Relaxed structures: Ti2AlC

The amount of Ge in Ti2AlC was varied, by putting it in place of one Al atom in cells of 32 and 16 atoms. In each cell the atoms and the lattice relaxed.

Ge substituting for Al in Ti2AlC (P63/mmc), 12.5% Ge, relaxed in PBEsol (VASP):
{"group": "P-6m2", "cell": {"a": 6.079, "c": 13.536}, "sites": [["Al", "1e", "2/3", "1/3", 0], ["Al", "3j", 0.1666, 0.3333, 0], ["Al", "3k", 0.5021, 0.0041, 0.5], ["C", "2h", "1/3", "2/3", 0.2521], ["C", "6n", 0.3326, 0.1663, 0.2515], ["Ge", "1b", 0, 0, 0.5], ["Ti", "2g", 0, 0, 0.1676], ["Ti", "2i", "2/3", "1/3", 0.3342], ["Ti", "6n", 0.001, 0.5005, 0.1678], ["Ti", "6n", 0.1664, 0.3328, 0.3363]]}

Ge substituting for Al in Ti2AlC (P63/mmc), 12.5% Ge, relaxed in r2SCAN (VASP):
{"group": "P-6m2", "cell": {"a": 6.12, "c": 13.599}, "sites": [["Al", "1e", "2/3", "1/3", 0], ["Al", "3j", 0.1667, 0.3333, 0], ["Al", "3k", 0.5022, 0.0044, 0.5], ["C", "2h", "1/3", "2/3", 0.2519], ["C", "6n", 0.3326, 0.1663, 0.2516], ["Ge", "1b", 0, 0, 0.5], ["Ti", "2g", 0, 0, 0.1672], ["Ti", "2i", "2/3", "1/3", 0.3347], ["Ti", "6n", 0.0008, 0.5004, 0.1673], ["Ti", "6n", 0.1666, 0.3332, 0.3366]]}

Ge substituting for Al in Ti2AlC (P63/mmc), 25% Ge, relaxed in PBEsol (VASP):
16
Lattice="3.0437 0 0 -1.5219 2.6359 0 0 0 26.8735" pbc="T T T"
C 0 0 0.044
Ti 0 1.757 1.181
Al 1.522 0.879 3.447
Ti 0 1.757 5.712
C 0 0 6.845
Ti 1.522 0.879 7.994
Ge 0 1.757 10.078
Ti 1.522 0.879 12.161
C 0 0 13.311
Ti 0 1.757 14.443
Al 1.522 0.879 16.709
Ti 0 1.757 18.974
C 0 0 20.111
Ti 1.522 0.879 21.247
Al 0 1.757 23.514
Ti 1.522 0.879 25.782
